Relaxed structures: Sc3Zr3MnAs2

In Sc3Zr3MnAs2, one Zr atom in 9 was replaced by Na or Ta. All runs used one cell of 27 atoms, in which the atoms and the lattice relaxed.

Sc3Zr3MnAs2 (P31m), relaxed in r2SCAN:
{"group": "P31m", "cell": {"a": 7.432, "c": 3.733}, "sites": [["As", "2b", "1/3", "2/3", 0.5002], ["Mn", "1a", 0, 0, 0.0006], ["Sc", "3c", 0, 0.4075, 0], ["Zr", "3c", 0, 0.7564, 0.4997]]}

Na substituting for Zr in Sc3Zr3MnAs2 (P31m), 1 in 9, relaxed in r2SCAN:
27
Lattice="-3.7018 -6.4096 3.7987 7.4018 0.0011 3.7987 -3.6963 6.4021 3.7914" pbc="T T T"
Zr -0.864 -1.534 1.907
Zr 1.761 -0.019 1.907
Na -0.969 1.678 1.924
Sc -2.269 -3.774 3.732
Sc 4.403 0.078 3.732
Sc 1.498 -2.595 3.763
Mn 0.081 -0.14 3.839
Sc -3.029 0.033 3.841
Sc 1.485 2.64 3.841
Sc -2.194 3.801 3.831
Mn -3.62 6.27 3.781
Zr -0.917 -1.572 5.637
Zr 1.82 0.008 5.637
As -0.013 -4.259 5.698
As -3.702 -2.064 5.694
As 3.695 -2.118 5.698
As -3.682 2.143 5.69
As 3.638 2.174 5.694
As -0.015 4.26 5.69
Zr -0.865 1.497 5.88
Sc 1.521 -2.635 7.585
Mn 0.129 -0.224 7.568
Sc -3.064 -0.015 7.612
Sc 1.545 2.646 7.612
Zr -0.885 1.533 9.278
Zr -0.914 -1.521 9.541
Zr 1.774 0.031 9.541

Na substituting for Zr in Sc3Zr3MnAs2 (P31m), 1 in 9, relaxed in PBEsol:
27
Lattice="-3.668 -6.376 3.6878 7.3557 -0.0114 3.6878 -3.6844 6.3816 3.6813" pbc="T T T"
Na -0.967 1.676 1.837
Zr -0.859 -1.541 1.855
Zr 1.764 -0.027 1.855
Sc -2.217 -3.764 3.641
Sc 4.369 0.038 3.641
Mn -3.618 6.267 3.646
Sc 1.495 -2.589 3.671
Mn 0.042 -0.073 3.739
Sc -2.995 0.04 3.703
Sc 1.463 2.614 3.703
Sc -2.184 3.783 3.713
As -0.002 -4.257 5.532
As 3.688 -2.127 5.532
As -3.657 -2.047 5.521
Zr -0.898 -1.589 5.48
Zr 1.825 -0.017 5.48
As -3.669 2.134 5.537
As 3.601 2.143 5.521
As -0.014 4.244 5.537
Zr -5.552 0.005 5.565
Zr 2.771 4.81 5.565
Zr -0.885 1.534 5.687
Sc 1.511 -2.617 7.35
Mn 0.055 -0.095 7.36
Sc -3.03 -0.014 7.398
Sc 1.527 2.617 7.398
Zr -0.893 1.547 9.047

Na substituting for Zr in Sc3Zr3MnAs2 (P31m), 1 in 9, relaxed in HSE06:
27
Lattice="-3.7211 -6.4125 3.8015 7.4139 0.0163 3.8015 -3.6908 6.3926 3.7973" pbc="T T T"
Zr -0.867 -1.525 1.921
Zr 1.754 -0.012 1.921
Na -0.958 1.659 1.966
Sc -2.305 -3.778 3.703
Sc 4.424 0.108 3.703
Sc 1.489 -2.578 3.775
Mn 0.142 -0.246 3.845
Sc -2.209 3.827 3.828
Mn -3.589 6.216 3.81
Sc -3.05 0.021 3.882
Sc 1.507 2.652 3.882
Zr -0.932 -1.561 5.631
Zr 1.818 0.027 5.631
As -0.031 -4.247 5.708
As -3.725 -2.063 5.707
As 3.693 -2.096 5.708
As -3.684 2.14 5.676
As 3.649 2.194 5.707
As -0.011 4.26 5.676
Zr -0.864 1.496 5.932
Mn 0.178 -0.308 7.538
Sc 1.521 -2.634 7.601
Sc -3.079 -0.012 7.608
Sc 1.549 2.661 7.608
Zr -0.894 1.548 9.249
Zr -0.918 -1.464 9.543
Zr 1.726 0.063 9.543

Ta substituting for Zr in Sc3Zr3MnAs2 (P31m), 1 in 9, relaxed in r2SCAN:
27
Lattice="-3.6384 -6.3793 3.7811 7.3438 -0.0387 3.7811 -3.7072 6.4211 3.7848" pbc="T T T"
Zr -0.847 -1.528 1.83
Zr 1.747 -0.03 1.83
Ta -0.908 1.573 1.983
Sc 1.516 -2.625 3.71
Mn -0.07 0.121 3.698
Sc -2.201 -3.769 3.798
Sc -2.989 -0.002 3.775
Sc 4.365 0.022 3.798
Sc 1.496 2.588 3.775
Sc -2.152 3.728 3.786
As 0.002 -4.283 5.658
As -3.649 -2.149 5.693
As 3.708 -2.143 5.658
Zr -0.837 -1.555 5.665
Zr 1.765 -0.052 5.665
Zr -0.882 1.528 5.666
As -3.691 2.131 5.675
As 3.685 2.086 5.693
As 0 4.262 5.675
Mn 3.531 -6.117 7.622
Sc 1.568 -2.716 7.635
Sc -2.974 -0.026 7.555
Mn -0.007 0.013 7.585
Sc 1.51 2.562 7.555
Zr -0.912 1.579 9.368
Zr -0.844 -1.538 9.523
Zr 1.754 -0.039 9.523

Ta substituting for Zr in Sc3Zr3MnAs2 (P31m), 1 in 9, relaxed in PBEsol:
27
Lattice="-3.6617 -6.3877 3.6067 7.3627 -0.0227 3.6067 -3.7019 6.4119 3.6083" pbc="T T T"
Mn -0.071 0.123 0.081
Zr -0.899 -1.592 1.786
Zr 1.828 -0.017 1.786
Ta -0.916 1.586 1.832
Mn -0.036 0.063 3.513
Sc -2.203 -3.786 3.634
Sc 1.515 -2.624 3.583
Sc -2.992 0.02 3.584
Sc 4.38 0.015 3.634
Sc 1.478 2.601 3.584
Sc -2.165 3.751 3.591
As 0.006 -4.259 5.405
As -3.68 -2.15 5.414
As 3.686 -2.135 5.405
Zr -0.891 -1.566 5.398
Zr 1.801 -0.012 5.398
Zr -0.904 1.566 5.382
As -3.689 2.133 5.414
As 3.702 2.113 5.414
As -0.003 4.261 5.414
Sc -2.983 -0.003 7.211
Mn -0.001 0.002 7.232
Sc 1.494 2.582 7.211
Sc 1.528 -2.646 7.255
Zr -0.886 -1.575 9.046
Zr 1.807 -0.02 9.046
Zr -0.916 1.587 9.02

Ta substituting for Zr in Sc3Zr3MnAs2 (P31m), 1 in 9, relaxed in HSE06:
27
Lattice="-3.5972 -6.3726 3.7983 7.3174 -0.071 3.7983 -3.7209 6.4448 3.7999" pbc="T T T"
Mn -0.082 0.142 0.121
Zr -0.828 -1.523 1.913
Zr 1.733 -0.044 1.913
Ta -0.881 1.525 1.9
Mn -0.099 0.171 3.699
Sc -2.178 3.773 3.694
Sc -2.11 -3.821 3.821
Sc 4.364 -0.083 3.821
Sc -2.931 0.013 3.787
Sc 1.454 2.544 3.787
Sc 1.553 -2.691 3.871
Zr -0.902 1.563 5.637
As 0.033 -4.287 5.715
As -3.618 -2.159 5.684
As 3.696 -2.172 5.715
As 3.679 2.054 5.684
As -3.688 2.179 5.69
As -0.043 4.283 5.69
Zr -0.832 -1.53 5.796
Zr 1.741 -0.044 5.796
Sc 1.565 -2.711 7.628
Sc -2.986 0.038 7.587
Mn -0.153 0.264 7.596
Sc 1.461 2.605 7.587
Zr -0.828 -1.536 9.378
Zr 1.744 -0.051 9.378
Zr -0.875 1.516 9.568
